Crystal record: Ba4CrMo2O12 (R-3m)

The starting structure is that of Ba4CoRe2O12 (R-3m), with Co replaced by Cr, and Re replaced by Mo.

VASP relaxed the atoms and the lattice in PBE+U, with PBE PAW potentials (O, Cr_pv, Mo_pv, Ba_sv_GW), a 520 eV cutoff, Gaussian smearing of 0.05 eV, U = 3.7 eV on Cr d, U = 4.38 eV on Mo d and 5×5×5 k-points along the computed cell's own vectors. r2SCAN was run once at that geometry, with no U, from the same starting spins. Its potential for Cr has the 3p shell in the core. The spins are collinear and spin–orbit coupling is left out, so no moment has an orbital part. An atom's moment is the part within a sphere round it, so the atoms' moments needn't add up to the cell's. In a test, such moments on V to Ni lay typically 0.2 to 0.4 μB from measured ordered moments.

Computing times, on virtual CPUs of a shared server
Method | k-points | Work | Runs | Total CPU time
PBE+U (VASP) | 5×5×5 | 1 cell of 19 atoms, relaxed | 4 | 64 min
r2SCAN (VASP) | 5×5×5 | 1 cell of 19 atoms, fixed geometry | 1 | 62 min
A total includes any relaxation, mostly from another method's geometry, and further runs for band edges, spin states, other properties or references, whose cells and meshes can differ.

A machine-learned potential finds that the relaxed structure, once disturbed, distorts and gains about 6 meV per atom or more. The PBE+U formation energy is against the pure elements, each relaxed by the same method but with no U on Cr or Mo. It includes the fitted corrections of Wang et al. (2021) that the Materials Project uses: −0.687 eV for each O, −1.999 eV for each Cr and −3.202 eV for each Mo. In a test on known compounds, such values lay typically 0.05 eV per atom from measured enthalpies, and over 0.18 in one case of ten. It doesn't show whether the crystal is stable against other compounds.

The crystal is trigonal (R-3m). Its 19-atom cell in fractional coordinates:
a, b, c = 5.724, 5.724, 9.901 Å; α, β, γ = 106.8°, 106.8°, 60°
O 0.2052 0.2052 0.1218
O 0.7114 0.2052 0.1218
O 0.2052 0.7114 0.1218
O 0.7948 0.7948 0.8782
O 0.2886 0.7948 0.8782
O 0.7948 0.2886 0.8782
O 0.3891 0.3891 0.6417
O 0.8636 0.3891 0.6417
O 0.3891 0.8636 0.6417
O 0.6109 0.6109 0.3583
O 0.1364 0.6109 0.3583
O 0.6109 0.1364 0.3583
Cr 0 0 0
Mo 0.5799 0.5799 0.7398
Mo 0.4201 0.4201 0.2602
Ba 0.7077 0.7077 0.1231
Ba 0.2923 0.2923 0.8769
Ba 0.87 0.87 0.6099
Ba 0.13 0.13 0.3901

Spin moments in μB, in the same order of atoms:
PBE+U: −0.02 −0.02 −0.02 −0.02 −0.02 −0.02 0.00 0.00 0.00 0.00 0.00 0.00 2.12 0.00 0.00 0.00 0.00 0.00 0.00
r2SCAN: −0.04 −0.04 −0.04 −0.04 −0.04 −0.04 0.00 0.00 0.00 0.00 0.00 0.00 2.15 0.02 0.02 0.00 0.00 0.00 0.00

Property | Method and value
Net spin moment of the 19-atom cell | PBE+U gives 2.00 μB, r2SCAN gives 2.00 μB
Formation energy | PBE+U gives −2.691 eV/atom
Volume | PBE+U gives 13.94 Å³ per atom

In PBE+U the state given has parallel spins, and a gap at the computed k-points. Its spins started with sizes of 4 μB on Cr and 1 μB on Mo. The crystal was relaxed from a start with parallel spins. No other order was tried, so the true one is left open. The relaxation kept the symmetry of the atoms and their starting spins. Any distortions of under 0.02 Å were then averaged out.